Relaxed structures: RhNiAl2

The crystal structure of RhNiAl2 was changed from P4/mmm to Pmma or Fm-3m. The composition was held, and the atoms and the lattice relaxed within each structure's symmetry.

RhNiAl2 (P4/mmm), relaxed in optB86b-vdW (VASP):
{"group": "P4/mmm", "cell": {"a": 2.946, "c": 5.841}, "sites": [["Al", "2h", 0.5, 0.5, 0.2391], ["Ni", "1a", 0, 0, 0], ["Rh", "1b", 0, 0, 0.5]]}

RhNiAl2 (Pmma), relaxed in PBEsol (our DFT code):
{"group": "Pmma", "cell": {"a": 4.16, "b": 2.892, "c": 8.319}, "sites": [["Al", "2f", 0.25, 0.5, 0.1167], ["Al", "2f", 0.25, 0.5, 0.6306], ["Ni", "2e", 0.25, 0, 0.8733], ["Rh", "2e", 0.25, 0, 0.372]]}

RhNiAl2 (Pmma), relaxed in optB86b-vdW (VASP):
{"group": "Pmma", "cell": {"a": 4.184, "b": 2.906, "c": 8.366}, "sites": [["Al", "2f", 0.25, 0.5, 0.1166], ["Al", "2f", 0.25, 0.5, 0.6307], ["Ni", "2e", 0.25, 0, 0.8734], ["Rh", "2e", 0.25, 0, 0.3719]]}

RhNiAl2 (Fm-3m), relaxed in PBEsol (our DFT code):
{"group": "Fm-3m", "cell": {"a": 5.859}, "sites": [["Al", "8c", 0.25, 0.25, 0.25], ["Ni", "4a", 0, 0, 0], ["Rh", "4b", 0, 0, 0.5]]}
